Relaxed structures: CsF

In CsF, every Cs atom was replaced by K, Rb or Ag. Each began in the structure of CsF, and the atoms and the lattice relaxed within its symmetry.

CsF (Fm-3m), relaxed in PBEsol (ABINIT):
{"group": "Fm-3m", "cell": {"a": 5.979}, "sites": [["Cs", "4a", 0, 0, 0], ["F", "4b", 0, 0, 0.5]]}

CsF (Fm-3m), relaxed in optB86b-vdW (VASP):
{"group": "Fm-3m", "cell": {"a": 5.983}, "sites": [["Cs", "4a", 0, 0, 0], ["F", "4b", 0, 0, 0.5]]}

CsF (Fm-3m), relaxed in PBE (SIESTA):
{"group": "Fm-3m", "cell": {"a": 6.068}, "sites": [["Cs", "4a", 0, 0, 0], ["F", "4b", 0, 0, 0.5]]}

KF (Fm-3m), relaxed in PBEsol (ABINIT):
{"group": "Fm-3m", "cell": {"a": 5.318}, "sites": [["F", "4b", 0, 0, 0.5], ["K", "4a", 0, 0, 0]]}

KF (Fm-3m), relaxed in optB86b-vdW (VASP):
{"group": "Fm-3m", "cell": {"a": 5.326}, "sites": [["F", "4b", 0, 0, 0.5], ["K", "4a", 0, 0, 0]]}

RbF (Fm-3m), relaxed in PBEsol (ABINIT):
{"group": "Fm-3m", "cell": {"a": 5.632}, "sites": [["F", "4b", 0, 0, 0.5], ["Rb", "4a", 0, 0, 0]]}

RbF (Fm-3m), relaxed in optB86b-vdW (VASP):
{"group": "Fm-3m", "cell": {"a": 5.624}, "sites": [["F", "4b", 0, 0, 0.5], ["Rb", "4a", 0, 0, 0]]}

RbF (Fm-3m), relaxed in PBE (SIESTA):
{"group": "Fm-3m", "cell": {"a": 5.723}, "sites": [["F", "4b", 0, 0, 0.5], ["Rb", "4a", 0, 0, 0]]}

AgF (Fm-3m), unstable to distortion according to a learned potential, relaxed in optB86b-vdW (VASP):
{"group": "Fm-3m", "cell": {"a": 4.929}, "sites": [["Ag", "4a", 0, 0, 0], ["F", "4b", 0, 0, 0.5]]}

AgF (Fm-3m), unstable to distortion according to a learned potential, relaxed in SCAN (VASP):
{"group": "Fm-3m", "cell": {"a": 4.899}, "sites": [["Ag", "4a", 0, 0, 0], ["F", "4b", 0, 0, 0.5]]}

RbF (Fm-3m), held on the lattice of CsF, relaxed in PBEsol (ABINIT):
{"group": "Fm-3m", "cell": {"a": 5.979}, "sites": [["F", "4b", 0, 0, 0.5], ["Rb", "4a", 0, 0, 0]]}

RbF (Fm-3m), held on the lattice of CsF, relaxed in optB86b-vdW (VASP):
{"group": "Fm-3m", "cell": {"a": 5.983}, "sites": [["F", "4b", 0, 0, 0.5], ["Rb", "4a", 0, 0, 0]]}

RbF (Fm-3m), held on the lattice of CsF, relaxed in SCAN (VASP):
{"group": "Fm-3m", "cell": {"a": 5.99}, "sites": [["F", "4b", 0, 0, 0.5], ["Rb", "4a", 0, 0, 0]]}

RbF (Fm-3m), held on the lattice of CsF, relaxed in PBE (SIESTA):
{"group": "Fm-3m", "cell": {"a": 6.068}, "sites": [["F", "4b", 0, 0, 0.5], ["Rb", "4a", 0, 0, 0]]}
